Relaxed structures: CoNi3Si8

In CoNi3Si8, one Si atom in 16 (next to 1 Co and 3 Ni) was replaced by Sn or Sb. All runs used one cell of 24 atoms, in which the atoms and the lattice relaxed.

Sn substituting for Si (next to 1 Co and 3 Ni) in CoNi3Si8 (Pmmm), 1 in 16, relaxed in PBE:
24
Lattice="-3.8734 5.4737 -0.0053 -3.8734 -5.4737 0.0053 3.8734 -0.0074 7.7382" pbc="T T T"
Si -3.879 -4.087 0.022
Si -3.868 1.386 0.017
Si -3.921 4.08 0.046
Si -3.826 -1.394 0.051
Co -1.937 2.688 0.116
Si -1.937 -1.378 1.892
Ni -3.874 -0.009 1.944
Ni 0.001 -0.009 1.944
Si -5.81 1.345 1.861
Si -1.937 1.344 1.949
Si -1.937 4.092 1.928
Ni -1.937 -2.785 3.751
Si -3.927 -1.381 3.823
Si 0.054 -1.381 3.823
Si -3.88 1.374 3.85
Si 0.006 1.374 3.85
Ni -1.937 2.719 3.88
Sn -1.937 -1.367 5.816
Si 1.937 -1.385 5.84
Ni -3.962 0.062 5.785
Ni 0.089 0.062 5.785
Si -1.937 1.436 5.828
Si 1.937 1.368 5.843
Co -1.937 2.72 7.729

Sb substituting for Si (next to 1 Co and 3 Ni) in CoNi3Si8 (Pmmm), 1 in 16, relaxed in PBE:
24
Lattice="-3.8855 5.4906 -0.0084 -3.8855 -5.4906 0.0084 3.8855 -0.0119 7.7518" pbc="T T T"
Si -3.889 -4.098 0.025
Si -3.882 1.392 0.017
Co -5.828 2.738 0
Si -3.822 -1.401 0.073
Co -1.943 2.698 0.094
Si -3.949 4.089 0.064
Si -5.828 -1.384 1.924
Si -1.943 -1.379 1.913
Ni -3.886 0 1.944
Ni 0.001 0 1.944
Si -5.828 1.353 1.87
Si -1.943 1.353 1.94
Ni -1.943 -2.798 3.771
Si -3.958 -1.387 3.809
Si 0.073 -1.387 3.809
Si -3.89 1.375 3.858
Si 0.004 1.375 3.858
Ni -1.943 2.725 3.876
Sb -1.943 -1.38 5.829
Ni -3.963 0.047 5.798
Ni 0.078 0.047 5.798
Si -1.943 1.464 5.837
Si 1.943 -1.392 5.853
Si 1.943 1.331 5.854
